Magnetic moments of TbHf3FeZn11 (P4mm)

The starting structure is that of Hf4ZnGa11 (P4mm), with the Hf on one of its sites replaced by Tb, Zn replaced by Fe, and Ga replaced by Zn.

VASP relaxed the atoms and the lattice in PBE, with PBE PAW potentials (Fe_pv, Zn, Tb_3, Hf_pv), a 520 eV cutoff, Gaussian smearing of 0.1 eV and 7×7×2 k-points along the computed cell's own vectors. The spins are collinear and spin–orbit coupling is left out, so no moment has an orbital part. An atom's moment is the part within a sphere round it, so the atoms' moments needn't add up to the cell's. In a test, such moments on V to Ni lay typically 0.2 to 0.4 μB from measured ordered moments.

Computing times, on virtual CPUs of a shared server
Method | k-points | Work | Runs | Total CPU time
PBE (VASP) | 7×7×2 | 1 cell of 16 atoms, relaxed | 3 | 94 min
A total includes any relaxation, mostly from another method's geometry, and further runs for band edges, spin states, other properties or references, whose cells and meshes can differ.

A machine-learned potential finds that the relaxed structure, once disturbed, distorts and gains about 28 meV per atom or more. The 4f electrons of Tb are frozen in the core, as in Tb³⁺, so no computed moment includes theirs. By Hund's rules the free ion has 9 μB, from spin and orbit together, and a crystal's field can lower that. The PBE formation energy is against the pure elements, each relaxed by the same method, and has no fitted corrections. In a test on known compounds, such values lay typically 0.05 eV per atom from measured enthalpies, and over 0.18 in one case of ten. It doesn't show whether the crystal is stable against other compounds.

The crystal is tetragonal, P4mm (No. 99), with a = 4.090 Å, c = 16.272 Å. These and the sites are of the conventional cell, and the computed one has 16 atoms.

Element | Site | Position | Spin moment in PBE, without the 4f electrons of Tb (μB)
Fe | 1b | 1/2, 1/2, 0.1272 | 2.32
Zn | 2c | 0, 1/2, 0.9981 | −0.01
Zn | 2c | 0, 1/2, 0.5158 | 0.00
Zn | 2c | 0, 1/2, 0.2372 | −0.03
Zn | 2c | 0, 1/2, 0.7555 | 0.00
Zn | 1a | 0, 0, 0.6474 | 0.00
Zn | 1a | 0, 0, 0.3411 | 0.00
Zn | 1b | 1/2, 1/2, 0.8670 | 0.01
Tb | 1b | 1/2, 1/2, 0.3784 | −0.05
Hf | 1a | 0, 0, 0.8745 | 0.01
Hf | 1a | 0, 0, 0.1167 | −0.25
Hf | 1b | 1/2, 1/2, 0.6346 | 0.04

Net spin moment of the 16-atom cell, without the 4f electrons of Tb: PBE gives 1.95 μB
Formation energy: PBE gives −0.120 eV/atom
Volume: PBE gives 17.02 Å³ per atom

In PBE the state given has parallel spins, and no gap or one of under 0.1 eV. Its spins started with sizes of 3 μB on Fe. The crystal was relaxed from a start with parallel spins. No other order was tried, so the true one is left open. The relaxation kept the symmetry of the atoms and their starting spins. Any distortions of under 0.02 Å were then averaged out.